Orthorhombic Pd2SnGe from first principles

The starting structure is that of PdSn (Pnma), with half of the Sn replaced by Ge in one ordered arrangement.

Structure relaxed by LDA in the program VASP. Relaxed separately: the machine-learned potential PET-MAD-S 1.6.

Computing times, on virtual CPUs of a shared server
Method | k-points | One run
LDA (VASP) | 10×6×6 | 2.4 min on 2 CPUs
PET-MAD-S 1.6 | n/a | under 1 s on 1 CPU
One run is the wall time to compute the 8-atom cell from scratch, at fixed geometry with those k-points, plus any analysis of its bands, orbitals and charges, which differs between methods.

The density of states is a broadened average over interpolated bands, and can be 20% or more from the value at the Fermi level itself.

The crystal is orthorhombic (Pmn21). Its primitive cell in JSON:
{"lattice_angstrom": [[3.5613, 0.0, 0.0], [0.0, 6.1083, 0.0], [0.0, 0.0, 6.2534]], "species": ["Ge", "Ge", "Pd", "Pd", "Pd", "Pd", "Sn", "Sn"], "fractional": [[0.5, 0.5641, 0.5808], [0.0, 0.4359, 0.0808], [0.0, 0.7345, 0.8118], [0.5, 0.7191, 0.1877], [0.0, 0.2809, 0.6877], [0.5, 0.2655, 0.3118], [0.0, 0.9446, 0.4198], [0.5, 0.0554, 0.9198]]}

At 0 K, PET-MAD-S 1.6 finds no imaginary vibration in a supercell of 64 atoms.

Method | Formation energy (eV/atom) | Volume per atom (Å³) | Bulk modulus (GPa) | Density of states at E_F (states/eV per atom)
LDA | −0.538 | 17.00 | n/a | 0.23
PET-MAD-S 1.6 | −0.448 | 17.81 | 109 | n/a

It has no band gap in LDA.